Relaxed structures: Zr2Pd9Zn

In Zr2Pd9Zn, one Pd atom in 36 (site 4 of 4) was replaced by Li, Fe or Ag. All runs used one cell of 48 atoms, in which the atoms and the lattice relaxed.

Zr2Pd9Zn (P4/mmm), relaxed in PBEsol:
{"group": "P4/mmm", "cell": {"a": 3.948, "c": 11.697}, "sites": [["Pd", "1c", 0.5, 0.5, 0], ["Pd", "2e", 0, 0.5, 0.5], ["Pd", "2h", 0.5, 0.5, 0.3318], ["Pd", "4i", 0, 0.5, 0.1624], ["Zn", "1a", 0, 0, 0], ["Zr", "2g", 0, 0, 0.3255]]}

Li substituting for Pd (site 4 of 4) in Zr2Pd9Zn (P4/mmm), 1 in 36, relaxed in PBEsol:
48
Lattice="0 7.903 0 -7.8556 0 0 3.9278 3.9515 11.7259" pbc="T T T"
Zn -3.928 0.004 0.014
Pd -5.917 1.976 0.021
Pd -1.938 1.976 0.021
Zn -3.928 3.947 0.014
Pd -5.885 5.927 0.013
Pd -1.971 5.927 0.013
Li 0 1.976 1.716
Pd -3.928 1.976 1.916
Pd -5.94 3.935 1.911
Pd -1.915 3.935 1.911
Pd -3.928 5.927 1.92
Pd 0 5.927 1.913
Pd -5.94 7.92 1.911
Pd -1.915 7.92 1.911
Zr -3.928 3.938 3.81
Zr -3.928 7.917 3.81
Pd -5.949 1.976 3.87
Pd -1.907 1.976 3.87
Zr 0 3.99 3.859
Pd -5.881 5.927 3.891
Pd -1.974 5.927 3.891
Zr 0 7.864 3.859
Pd -3.928 1.976 5.848
Pd 0 1.976 5.865
Pd -5.887 3.947 5.862
Pd -1.969 3.947 5.862
Pd -3.928 5.927 5.863
Pd 0 5.927 5.864
Pd -5.887 7.907 5.862
Pd -1.969 7.907 5.862
Pd -1.962 5.927 7.839
Pd 1.962 5.927 7.839
Pd -1.967 9.879 7.837
Pd 1.967 9.879 7.837
Zr 0 3.946 7.921
Zr -3.928 3.958 7.915
Zr -3.928 7.897 7.915
Zr 0 7.908 7.921
Pd -1.962 3.952 9.829
Pd 1.962 3.952 9.829
Pd -3.928 5.927 9.83
Pd 0 5.927 9.821
Pd -1.962 7.902 9.829
Pd 1.962 7.902 9.829
Pd -3.928 9.879 9.814
Pd 0 9.879 9.827
Zn -3.928 7.946 11.695
Zn -3.928 11.812 11.695

Li substituting for Pd (site 4 of 4) in Zr2Pd9Zn (P4/mmm), 1 in 36, relaxed in r2SCAN:
48
Lattice="0 7.97 0 -7.9101 0 0 3.955 3.985 11.8112" pbc="T T T"
Pd -5.961 1.992 0.023
Pd -1.949 1.992 0.023
Zn -3.955 3.984 0.013
Pd -5.925 5.977 0.013
Pd -1.985 5.977 0.013
Zn -3.955 7.97 0.013
Li 0 1.992 1.716
Pd -3.955 1.992 1.933
Pd -5.988 3.967 1.928
Pd -1.922 3.967 1.928
Pd -3.955 5.977 1.939
Pd 0 5.977 1.932
Pd -5.988 7.988 1.928
Pd -1.922 7.988 1.928
Zr -3.955 3.97 3.832
Zr -3.955 7.985 3.832
Pd -5.999 1.992 3.899
Pd -1.911 1.992 3.899
Zr 0 4.03 3.888
Pd -5.92 5.977 3.925
Pd -1.99 5.977 3.925
Zr 0 7.925 3.888
Pd -3.955 1.992 5.885
Pd -5.927 3.981 5.905
Pd -1.984 3.981 5.905
Pd -3.955 5.977 5.908
Pd 0 5.977 5.91
Pd -5.927 7.974 5.905
Pd -1.984 7.974 5.905
Pd 0 9.962 5.911
Pd -1.975 5.977 7.894
Pd 1.975 5.977 7.894
Pd -1.983 9.962 7.888
Pd 1.983 9.962 7.888
Zr -3.955 3.993 7.979
Zr 0 3.978 7.987
Zr -3.955 7.962 7.979
Zr 0 7.977 7.987
Pd -1.975 3.985 9.898
Pd 1.975 3.985 9.898
Pd -3.955 5.977 9.901
Pd 0 5.977 9.892
Pd -1.975 7.97 9.898
Pd 1.975 7.97 9.898
Pd -3.955 9.962 9.879
Pd 0 9.962 9.892
Zn -3.955 8.023 11.773
Zn -3.955 11.902 11.773

Fe substituting for Pd (site 4 of 4) in Zr2Pd9Zn (P4/mmm), 1 in 36, spin-polarized, relaxed in PBEsol:
48
Lattice="0 7.9157 0 -7.8449 0 0 3.9224 3.9579 11.7186" pbc="T T T"
Pd -5.971 1.979 0.035
Pd -1.874 1.979 0.035
Zn -3.922 3.965 0.009
Pd -5.882 5.937 0.011
Pd -1.963 5.937 0.011
Zn -3.922 7.909 0.009
Fe 0 1.979 1.772
Pd -3.922 1.979 1.887
Pd -5.941 3.946 1.903
Pd -1.904 3.946 1.903
Pd -3.922 5.937 1.909
Pd 0 5.937 1.913
Pd -5.941 7.928 1.903
Pd -1.904 7.928 1.903
Zr -3.922 3.945 3.808
Zr -3.922 7.929 3.808
Pd -5.946 1.979 3.851
Pd -1.899 1.979 3.851
Zr 0 3.996 3.858
Pd -5.87 5.937 3.888
Pd -1.975 5.937 3.888
Zr 0 7.878 3.858
Pd -3.922 1.979 5.823
Pd -5.878 3.952 5.858
Pd -1.967 3.952 5.858
Pd -3.922 5.937 5.859
Pd 0 5.937 5.867
Pd -5.878 7.921 5.858
Pd -1.967 7.921 5.858
Pd 0 9.895 5.864
Pd -1.954 5.937 7.839
Pd 1.954 5.937 7.839
Pd -1.967 9.895 7.831
Pd 1.967 9.895 7.831
Zr -3.922 3.961 7.905
Zr 0 3.954 7.924
Zr -3.922 7.913 7.905
Zr 0 7.919 7.924
Pd -1.961 3.959 9.828
Pd 1.961 3.959 9.828
Pd -3.922 5.937 9.8
Pd -1.961 7.915 9.828
Pd 1.961 7.915 9.828
Pd -3.922 9.895 9.806
Pd 0 9.895 9.819
Pd 0 5.937 9.854
Zn -3.922 7.969 11.683
Zn -3.922 11.82 11.683

Fe substituting for Pd (site 4 of 4) in Zr2Pd9Zn (P4/mmm), 1 in 36, spin-polarized, relaxed in r2SCAN:
48
Lattice="0 7.9782 0 -7.9039 0 0 3.9519 3.9891 11.8082" pbc="T T T"
Pd -6.003 1.995 0.033
Pd -1.901 1.995 0.033
Zn -3.952 3.999 0.006
Pd -5.925 5.984 0.01
Pd -1.979 5.984 0.01
Zn -3.952 7.968 0.006
Fe 0 1.995 1.79
Pd -3.952 1.995 1.909
Pd -5.985 3.977 1.917
Pd -1.919 3.977 1.917
Pd -3.952 5.984 1.93
Pd 0 5.984 1.933
Pd -5.985 7.99 1.917
Pd -1.919 7.99 1.917
Zr -3.952 3.975 3.832
Zr -3.952 7.992 3.832
Pd -5.994 1.995 3.885
Pd -1.91 1.995 3.885
Zr 0 4.035 3.89
Pd -5.913 5.984 3.921
Pd -1.991 5.984 3.921
Zr 0 7.932 3.89
Pd -3.952 1.995 5.866
Pd -5.922 3.983 5.902
Pd -1.982 3.983 5.902
Pd -3.952 5.984 5.905
Pd 0 5.984 5.917
Pd -5.922 7.984 5.902
Pd -1.982 7.984 5.902
Pd 0 9.973 5.909
Pd -1.971 5.984 7.896
Pd 1.971 5.984 7.896
Pd -1.983 9.973 7.887
Pd 1.983 9.973 7.887
Zr -3.952 3.994 7.975
Zr 0 3.983 7.992
Zr -3.952 7.974 7.975
Zr 0 7.984 7.992
Pd -1.975 3.989 9.899
Pd 1.975 3.989 9.899
Pd -3.952 5.984 9.879
Pd 0 5.984 9.917
Pd -1.975 7.978 9.899
Pd 1.975 7.978 9.899
Pd -3.952 9.973 9.876
Pd 0 9.973 9.889
Zn -3.952 8.037 11.766
Zn -3.952 11.908 11.766

Ag substituting for Pd (site 4 of 4) in Zr2Pd9Zn (P4/mmm), 1 in 36, relaxed in PBEsol:
48
Lattice="0 7.9088 0 -7.8783 0 0 3.9391 3.9544 11.7397" pbc="T T T"
Zn -3.939 3.955 0.004
Pd -5.904 5.932 0.003
Pd -1.974 5.932 0.003
Zn -3.939 7.908 0.004
Ag 0 1.977 1.816
Pd -3.939 1.977 1.936
Pd -5.919 3.959 1.914
Pd -1.959 3.959 1.914
Pd -3.939 5.932 1.92
Pd 0 5.932 1.918
Pd -5.919 7.904 1.914
Pd -1.959 7.904 1.914
Zr -3.939 3.946 3.822
Zr -3.939 7.917 3.822
Pd -5.938 1.977 3.895
Pd -1.94 1.977 3.895
Zr 0 3.999 3.865
Pd -5.901 5.932 3.9
Pd -1.977 5.932 3.9
Zr 0 7.864 3.865
Pd -3.939 1.977 5.863
Pd 0 1.977 5.871
Pd -5.906 3.953 5.872
Pd -1.973 3.953 5.872
Pd -3.939 5.932 5.871
Pd 0 5.932 5.878
Pd -5.906 7.911 5.872
Pd -1.973 7.911 5.872
Pd -1.973 5.932 7.846
Pd 1.973 5.932 7.846
Pd -1.973 9.886 7.842
Pd 1.973 9.886 7.842
Zr 0 3.945 7.922
Zr -3.939 3.962 7.925
Zr -3.939 7.901 7.925
Zr 0 7.918 7.922
Pd -1.967 3.953 9.829
Pd 1.967 3.953 9.829
Pd 0 5.932 9.801
Pd -1.967 7.91 9.829
Pd 1.967 7.91 9.829
Pd -3.939 9.886 9.82
Pd 0 9.886 9.831
Pd -3.939 5.932 9.851
Pd -1.925 5.932 11.73
Pd 1.925 5.932 11.73
Zn -3.939 7.959 11.702
Zn -3.939 11.813 11.702

Ag substituting for Pd (site 4 of 4) in Zr2Pd9Zn (P4/mmm), 1 in 36, relaxed in r2SCAN:
48
Lattice="0 7.9739 0 -7.9348 0 0 3.9674 3.987 11.8288" pbc="T T T"
Zn -3.967 3.99 0.004
Pd -5.945 5.98 0.003
Pd -1.99 5.98 0.003
Zn -3.967 7.971 0.004
Ag 0 1.993 1.811
Pd -5.964 3.992 1.934
Pd -1.97 3.992 1.934
Pd -3.967 5.98 1.941
Pd 0 5.98 1.939
Pd -5.964 7.969 1.934
Pd -1.97 7.969 1.934
Pd -3.967 1.993 1.962
Zr -3.967 3.978 3.847
Zr -3.967 7.983 3.847
Pd -5.989 1.993 3.928
Pd -1.946 1.993 3.928
Zr 0 4.037 3.896
Pd -5.943 5.98 3.936
Pd -1.992 5.98 3.936
Zr 0 7.924 3.896
Pd -3.967 1.993 5.903
Pd -5.947 3.985 5.917
Pd -1.987 3.985 5.917
Pd -3.967 5.98 5.917
Pd 0 5.98 5.927
Pd -5.947 7.976 5.917
Pd -1.987 7.976 5.917
Pd 0 9.967 5.918
Pd -1.99 5.98 7.902
Pd 1.99 5.98 7.902
Pd -1.99 9.967 7.896
Pd 1.99 9.967 7.896
Zr -3.967 3.997 7.994
Zr 0 3.976 7.989
Zr -3.967 7.963 7.994
Zr 0 7.985 7.989
Pd -1.981 3.985 9.899
Pd 1.981 3.985 9.899
Pd -3.967 5.98 9.932
Pd 0 5.98 9.865
Pd -1.981 7.976 9.899
Pd 1.981 7.976 9.899
Pd -3.967 9.967 9.888
Pd 0 9.967 9.899
Pd -1.926 5.98 11.818
Pd 1.926 5.98 11.818
Zn -3.967 8.039 11.783
Zn -3.967 11.896 11.783
